Crystal record: HfZrIr2Sb2 (P-42m)

HfZrIr2Sb2 was modelled from HfIrSb (F-43m) by rearranging the Sb and Hf atoms into a pattern of space group P-42m, then replacing 50% of the Hf by Zr in an ordered pattern.

How was it computed?
We optimised the atoms and lattice with plane-wave r2SCAN in our DFT code, keeping the symmetry. For comparison we relaxed it with the hybrid HSE06 (our DFT code) and PBEsol (our DFT code).

Computing times, on virtual CPUs of a shared AMD EPYC server
Method | k-points | One run
r2SCAN (our DFT code) | 5×5×6 | 2.1 min on 1 CPU
r2SCAN (VASP) | 5×5×6 | not given
PBEsol (our DFT code) | 5×5×6 | 79 s on 1 CPU
LAK (VASP) | 5×5×6 | not given
HSE06 (our DFT code) | 5×5×6 | 72 s on 8 CPUs
HSE12s+SOC (our DFT code) | 5×5×6 | 8 min on 16 CPUs
One run is the wall time to compute the 12-atom cell from scratch, at fixed geometry with those k-points, plus any analysis of its bands, orbitals and charges, which differs between methods.

HSE06 tends to make a metal's bands too wide and its moments too large, so a GGA is often nearer to measurement. The density of states is a broadened average over interpolated bands, and can be 20% or more from the value at the Fermi level itself.

What does the calculation predict?
Property | r2SCAN | HSE06 | PBEsol
Formation energy (eV/atom) | −0.782 | −0.874 | −0.657
Volume per atom (Å³) | 21.52 | 21.27 | 21.17
Bulk modulus (GPa) | 152 | n/a | 153
Density of states within 0.4 eV of E_F (states/eV per atom) | 0.23 | 0.11 | 0.31
Shear modulus (GPa) | 69 | n/a | 65
Debye temperature from elasticity (K) | 292 | n/a | 284

It has no band gap in r2SCAN. It has none in HSE06 either.

What is known of its stability?
At 0 K, PBEsol finds no imaginary vibration at the zone centre. Its r2SCAN energy of mixing from HfIrSb and ZrIrSb in the P-42m structure is −7 meV/atom.

Where are the atoms?
data_HfZrIr2Sb2
_symmetry_space_group_name_H-M 'P-42m'
_symmetry_Int_Tables_number 111
_cell_length_a 6.43
_cell_length_b 6.43
_cell_length_c 6.248
_cell_angle_alpha 90
_cell_angle_beta 90
_cell_angle_gamma 90
loop_
_atom_site_label
_atom_site_fract_x
_atom_site_fract_y
_atom_site_fract_z
Sb1 0.5 0.5 0.5
Sb2 0 0.5 0
Zr1 0 0 0.5
Sb3 0 0 0
Hf1 0 0.5 0.5
Zr2 0.5 0.5 0
Ir1 0.2466 0.2466 0.7421